Relaxed structures: SrHfCu4Al2

One point defect at a time was put into SrHfCu4Al2: Hf-on-Cu antisite (11-fold site); Sr vacancy; Sr interstitial. The perfect cell has 32 atoms. Its lattice was held, and the atoms relaxed.

SrHfCu4Al2 (P-6m2), relaxed in r2SCAN+D3(BJ)-ATM:
{"group": "P-6m2", "cell": {"a": 4.243, "c": 8.934}, "sites": [["Al", "2i", "2/3", "1/3", 0.306], ["Cu", "2g", 0, 0, 0.3507], ["Cu", "2h", "1/3", "2/3", 0.2143], ["Hf", "1d", "1/3", "2/3", 0.5], ["Sr", "1a", 0, 0, 0]]}

A neutral Hf-on-Cu antisite (11-fold site) in SrHfCu4Al2 (P-6m2), 32-atom cell, relaxed in r2SCAN:
{"group": "P3m1", "cell": {"a": 8.515, "c": 9.017}, "sites": [["Al", "1c", "2/3", "1/3", 0.2568], ["Al", "1c", "2/3", "1/3", 0.7381], ["Al", "3d", 0.1627, 0.3254, 0.299], ["Al", "3d", 0.1728, 0.3456, 0.6623], ["Cu", "1a", 0, 0, 0.2114], ["Cu", "1a", 0, 0, 0.7767], ["Cu", "1b", "1/3", "2/3", 0.6983], ["Cu", "3d", 0.0082, 0.5041, 0.7815], ["Cu", "3d", 0.0096, 0.5048, 0.224], ["Cu", "3d", 0.3245, 0.1622, 0.6601], ["Cu", "3d", 0.3317, 0.1659, 0.3369], ["Hf", "1a", 0, 0, 0.4959], ["Hf", "1b", "1/3", "2/3", 0.4145], ["Hf", "3d", 0.5327, 0.0654, 0.5024], ["Sr", "1b", "1/3", "2/3", 0.0202], ["Sr", "3d", 0.3286, 0.1643, 0.9965]]}

A neutral Hf-on-Cu antisite (11-fold site) in SrHfCu4Al2 (P-6m2), 32-atom cell, relaxed in PBEsol:
{"group": "P3m1", "cell": {"a": 8.476, "c": 8.897}, "sites": [["Al", "1c", "2/3", "1/3", 0.2563], ["Al", "1c", "2/3", "1/3", 0.7391], ["Al", "3d", 0.1624, 0.3248, 0.295], ["Al", "3d", 0.1721, 0.3442, 0.6669], ["Cu", "1a", 0, 0, 0.2086], ["Cu", "1a", 0, 0, 0.7799], ["Cu", "1b", "1/3", "2/3", 0.6953], ["Cu", "3d", 0.0074, 0.5037, 0.7859], ["Cu", "3d", 0.0083, 0.5041, 0.22], ["Cu", "3d", 0.325, 0.1625, 0.6589], ["Cu", "3d", 0.3317, 0.1659, 0.3394], ["Hf", "1a", 0, 0, 0.4961], ["Hf", "1b", "1/3", "2/3", 0.4099], ["Hf", "3d", 0.5306, 0.0611, 0.503], ["Sr", "1b", "1/3", "2/3", 0.0176], ["Sr", "3d", 0.3278, 0.1639, 0.9966]]}

A neutral Hf-on-Cu antisite (11-fold site) in SrHfCu4Al2 (P-6m2), 32-atom cell, relaxed in r2SCAN+D3(BJ)-ATM:
{"group": "P3m1", "cell": {"a": 8.486, "c": 8.934}, "sites": [["Al", "1c", "2/3", "1/3", 0.2555], ["Al", "1c", "2/3", "1/3", 0.7385], ["Al", "3d", 0.1626, 0.3252, 0.2986], ["Al", "3d", 0.1727, 0.3453, 0.663], ["Cu", "1a", 0, 0, 0.2094], ["Cu", "1a", 0, 0, 0.779], ["Cu", "1b", "1/3", "2/3", 0.6982], ["Cu", "3d", 0.0079, 0.504, 0.7841], ["Cu", "3d", 0.009, 0.5045, 0.2214], ["Cu", "3d", 0.3246, 0.1623, 0.6601], ["Cu", "3d", 0.3318, 0.1659, 0.3373], ["Hf", "1a", 0, 0, 0.4961], ["Hf", "1b", "1/3", "2/3", 0.4134], ["Hf", "3d", 0.5318, 0.0637, 0.5025], ["Sr", "1b", "1/3", "2/3", 0.0199], ["Sr", "3d", 0.3278, 0.1639, 0.9964]]}

A neutral Sr vacancy in SrHfCu4Al2 (P-6m2), 32-atom cell, relaxed in r2SCAN:
{"group": "P-6m2", "cell": {"a": 8.515, "c": 9.017}, "sites": [["Al", "2i", "2/3", "1/3", 0.2903], ["Al", "6n", 0.167, 0.334, 0.3127], ["Cu", "2g", 0, 0, 0.2176], ["Cu", "2h", "1/3", "2/3", 0.3467], ["Cu", "6n", 0.0091, 0.5046, 0.2195], ["Cu", "6n", "1/3", "1/6", 0.3499], ["Hf", "1b", 0, 0, 0.5], ["Hf", "3k", 0.5047, 0.0093, 0.5], ["Sr", "3j", 0.3305, 0.1653, 0]]}

A neutral Sr vacancy in SrHfCu4Al2 (P-6m2), 32-atom cell, relaxed in PBEsol:
{"group": "P-6m2", "cell": {"a": 8.476, "c": 8.897}, "sites": [["Al", "2h", "1/3", "2/3", 0.2917], ["Al", "6n", 0.3325, 0.1663, 0.3082], ["Cu", "2g", 0, 0, 0.3471], ["Cu", "2i", "2/3", "1/3", 0.2146], ["Cu", "6n", 0.1622, 0.3243, 0.2152], ["Cu", "6n", 0.5001, 0.0001, 0.3509], ["Hf", "1f", "2/3", "1/3", 0.5], ["Hf", "3k", 0.17, 0.34, 0.5], ["Sr", "3j", 0.501, 0.002, 0]]}

A neutral Sr vacancy in SrHfCu4Al2 (P-6m2), 32-atom cell, relaxed in r2SCAN+D3(BJ)-ATM:
{"group": "P-6m2", "cell": {"a": 8.486, "c": 8.934}, "sites": [["Al", "2i", "2/3", "1/3", 0.2905], ["Al", "6n", 0.167, 0.334, 0.3108], ["Cu", "2g", 0, 0, 0.2153], ["Cu", "2h", "1/3", "2/3", 0.3447], ["Cu", "6n", 0.0096, 0.5048, 0.2166], ["Cu", "6n", 0.3334, 0.1667, 0.3497], ["Hf", "1b", 0, 0, 0.5], ["Hf", "3k", 0.5039, 0.0079, 0.5], ["Sr", "3j", 0.3306, 0.1653, 0]]}

A neutral Sr interstitial in SrHfCu4Al2 (P-6m2), 32-atom cell, relaxed in r2SCAN:
{"group": "P-6m2", "cell": {"a": 8.515, "c": 9.017}, "sites": [["Al", "2g", 0, 0, 0.3411], ["Al", "6n", 0.501, 0.002, 0.3091], ["Cu", "2h", "1/3", "2/3", 0.2259], ["Cu", "2i", "2/3", "1/3", 0.3476], ["Cu", "6n", 0.1663, 0.3325, 0.3493], ["Cu", "6n", 0.3296, 0.1648, 0.2111], ["Hf", "1d", "1/3", "2/3", 0.5], ["Hf", "3k", 0.3442, 0.1721, 0.5], ["Sr", "1a", 0, 0, 0], ["Sr", "1e", "2/3", "1/3", 0], ["Sr", "3j", 0.1925, 0.385, 0]]}

A neutral Sr interstitial in SrHfCu4Al2 (P-6m2), 32-atom cell, relaxed in PBEsol:
{"group": "P-6m2", "cell": {"a": 8.476, "c": 8.897}, "sites": [["Al", "2g", 0, 0, 0.3396], ["Al", "6n", 0.5013, 0.0025, 0.3058], ["Cu", "2h", "1/3", "2/3", 0.2241], ["Cu", "2i", "2/3", "1/3", 0.3482], ["Cu", "6n", 0.1664, 0.3327, 0.35], ["Cu", "6n", 0.3288, 0.1644, 0.208], ["Hf", "1d", "1/3", "2/3", 0.5], ["Hf", "3k", 0.344, 0.172, 0.5], ["Sr", "1a", 0, 0, 0], ["Sr", "1e", "2/3", "1/3", 0], ["Sr", "3j", 0.1926, 0.3853, 0]]}

A neutral Sr interstitial in SrHfCu4Al2 (P-6m2), 32-atom cell, relaxed in r2SCAN+D3(BJ)-ATM:
{"group": "P-6m2", "cell": {"a": 8.486, "c": 8.934}, "sites": [["Al", "2g", 0, 0, 0.3409], ["Al", "6n", 0.501, 0.0021, 0.3083], ["Cu", "2h", "1/3", "2/3", 0.2244], ["Cu", "2i", "2/3", "1/3", 0.347], ["Cu", "6n", 0.1662, 0.3324, 0.3488], ["Cu", "6n", 0.33, 0.165, 0.2089], ["Hf", "1d", "1/3", "2/3", 0.5], ["Hf", "3k", 0.3443, 0.1721, 0.5], ["Sr", "1a", 0, 0, 0], ["Sr", "1e", "2/3", "1/3", 0], ["Sr", "3j", 0.1921, 0.3843, 0]]}
